Relaxed structures: BeZn2S3

In BeZn2S3, every S atom was replaced by Se or Te. Each began in the structure of BeZn2S3, and the atoms and the lattice relaxed within its symmetry.

BeZn2S3 (Imm2), relaxed in BLYP+U (our DFT code):
{"group": "Imm2", "cell": {"a": 3.766, "b": 11.307, "c": 5.373}, "sites": [["Be", "2a", 0, 0, 0.0044], ["S", "2b", 0, 0.5, 0.2862], ["S", "4d", 0, 0.155, 0.2295], ["Zn", "4d", 0, 0.3373, 0.0002]]}

BeZn2S3 (Imm2), relaxed in optPBE-vdW (VASP):
{"group": "Imm2", "cell": {"a": 3.713, "b": 11.161, "c": 5.304}, "sites": [["Be", "2a", 0, 0, 0.0028], ["S", "2b", 0, 0.5, 0.285], ["S", "4d", 0, 0.1556, 0.2302], ["Zn", "4d", 0, 0.3371, 0.0009]]}

BeZn2Se3 (Imm2), relaxed in BLYP+U (our DFT code):
{"group": "Imm2", "cell": {"a": 3.983, "b": 11.95, "c": 5.674}, "sites": [["Be", "2a", 0, 0, 0.004], ["Se", "2b", 0, 0.5, 0.2841], ["Se", "4d", 0, 0.1559, 0.231], ["Zn", "4d", 0, 0.3373, 0.9999]]}

BeZn2Se3 (Imm2), relaxed in optPBE-vdW (VASP):
{"group": "Imm2", "cell": {"a": 3.928, "b": 11.798, "c": 5.604}, "sites": [["Be", "2a", 0, 0, 0.9977], ["Se", "2b", 0, 0.5, 0.717], ["Se", "4d", 0, 0.1564, 0.7683], ["Zn", "4d", 0, 0.337, 0.9994]]}

BeZn2Te3 (Imm2), relaxed in BLYP+U (our DFT code):
{"group": "Imm2", "cell": {"a": 4.328, "b": 12.978, "c": 6.151}, "sites": [["Be", "2a", 0, 0, 0.003], ["Te", "2b", 0, 0.5, 0.2795], ["Te", "4d", 0, 0.1574, 0.234], ["Zn", "4d", 0, 0.3367, 0.9998]]}

BeZn2Te3 (Imm2), relaxed in optPBE-vdW (VASP):
{"group": "Imm2", "cell": {"a": 4.259, "b": 12.781, "c": 6.057}, "sites": [["Be", "2a", 0, 0, 0.0011], ["Te", "2b", 0, 0.5, 0.278], ["Te", "4d", 0, 0.1578, 0.2349], ["Zn", "4d", 0, 0.3362, 0.0006]]}

BeZn2Se3 (Imm2), held on the lattice of BeZn2S3, relaxed in BLYP+U (our DFT code):
{"group": "Imm2", "cell": {"a": 3.767, "b": 11.308, "c": 5.373}, "sites": [["Be", "2a", 0, 0, 0.0009], ["Se", "2b", 0, 0.5, 0.7136], ["Se", "4d", 0, 0.1552, 0.7699], ["Zn", "4d", 0, 0.337, 0.9978]]}

BeZn2Se3 (Imm2), held on the lattice of BeZn2S3, relaxed in optPBE-vdW (VASP):
{"group": "Imm2", "cell": {"a": 3.713, "b": 11.161, "c": 5.304}, "sites": [["Be", "2a", 0, 0, 0.9977], ["Se", "2b", 0, 0.5, 0.2856], ["Se", "4d", 0, 0.1555, 0.2305], ["Zn", "4d", 0, 0.3369, 0.0029]]}
